Ti4AlSiC2 (P-6m2)

This crystal was derived from Ti4AlGeC2 (P-6m2; itself made from Ti2AlC by substitution) by replacing Ge by Si.

How was it computed?
r2SCAN: meta-GGA DFT (VASP), gave the structure
PBEsol: plane-wave DFT (Quantum ESPRESSO), relaxed for itself
PET-OMat-S: machine-learned potential, relaxed for itself

Computing times, on virtual CPUs of a shared Intel Xeon server
Method | k-points | One run
r2SCAN (VASP) | 14×14×3 | not given
PBEsol (Quantum ESPRESSO) | 14×14×3 | 70 s on 8 CPUs
LAK (VASP) | 14×14×3 | not given
PET-OMat-S | n/a | under 1 s on 1 CPU
One run is the wall time to compute the 8-atom cell from scratch, at fixed geometry with those k-points, plus any analysis of its bands, orbitals and charges, which differs between methods.

The formation energy's elemental references include diamond-cubic C. The density of states is a broadened average over interpolated bands, and can be 20% or more from the value at the Fermi level itself.

Where are the atoms?
The crystal is hexagonal (P-6m2). Its primitive cell in JSON:
{"lattice_angstrom": [[3.054, 0.0, 0.0], [-1.527, 2.6449, 0.0], [0.0, 0.0, 13.2522]], "species": ["C", "C", "Al", "Ti", "Ti", "Ti", "Ti", "Si"], "fractional": [[0.6667, 0.3333, 0.7422], [0.6667, 0.3333, 0.2578], [0.3333, 0.6667, 0.0], [0.0, 0.0, 0.8287], [0.3333, 0.6667, 0.3467], [0.3333, 0.6667, 0.6533], [0.0, 0.0, 0.1713], [0.0, 0.0, 0.5]]}

What does the calculation predict?
Property | r2SCAN | PBEsol | PET-OMat-S
Formation energy (eV/atom) | −0.857 | −0.832 | −0.777
Volume per atom (Å³) | 13.38 | 13.09 | 13.48
Bulk modulus (GPa) | n/a | n/a | 148
Density of states at E_F (states/eV per atom) | 0.37 | 0.38 | n/a

It has no band gap in r2SCAN, and the states at the Fermi level are mainly Ti d.

What is known of its stability?
At 0 K, PET-OMat-S finds no imaginary vibration in a supercell of 32 atoms.